Mn4GeS8 (F-43m)

Mn4GeS8 was modelled from V4GeS8 (Imm2) by replacing V by Mn.

Quantum ESPRESSO relaxed the cell in PBE, with GBRV 1.5 ultrasoft PBE pseudopotentials, cutoffs of 45 Ry for the orbitals and 360 Ry for the density, and Gaussian smearing of 0.1 eV. That geometry also served for r2SCAN (VASP). A copy was also relaxed with the machine-learned potential PET-OMat-S.

Computing times, on virtual CPUs of a shared server
Method | k-points | One run
PBE (Quantum ESPRESSO) | 5×5×5 | 3.8 min on 8 CPUs
r2SCAN (VASP) | 5×5×5 | not given
PET-OMat-S | n/a | under 1 s on 1 CPU
One run is the wall time to compute the 13-atom cell from scratch, at fixed geometry with those k-points, plus any analysis of its bands, orbitals and charges, which differs between methods.

The density of states is a broadened average over interpolated bands, and can be 20% or more from the value at the Fermi level itself. The formation energy's elemental references include antiferromagnetic fcc Mn and the S8 molecule. The spins were started parallel, and another order may lie lower.

Property | PBE | PET-OMat-S | r2SCAN
Formation energy (eV/atom) | −0.524 | −0.546 | n/a
Spin moment per atom (μB) | 0.30 | n/a | 0.98
Volume per atom (Å³) | 16.36 | 16.39 | n/a
Bulk modulus (GPa) | n/a | 107 | n/a
Density of states within 0.4 eV of E_F (states/eV per atom) | 0.37 | n/a | 0.52

It has no band gap in PBE, and the states at the Fermi level are mainly Mn d. Local-orbital PBE in the program CP2K has no result, as it didn't converge within the allowed steps.

At 0 K, PET-OMat-S finds no imaginary vibration at the zone centre.

data_Mn4GeS8
_symmetry_space_group_name_H-M 'F-43m'
_symmetry_Int_Tables_number 216
_cell_length_a 9.476
_cell_length_b 9.476
_cell_length_c 9.476
_cell_angle_alpha 90
_cell_angle_beta 90
_cell_angle_gamma 90
loop_
_atom_site_label
_atom_site_fract_x
_atom_site_fract_y
_atom_site_fract_z
S1 0.1246 0.1246 0.1246
S2 0.1097 0.1097 0.6097
Mn1 0.145 0.145 0.355
Ge1 0.25 0.25 0.75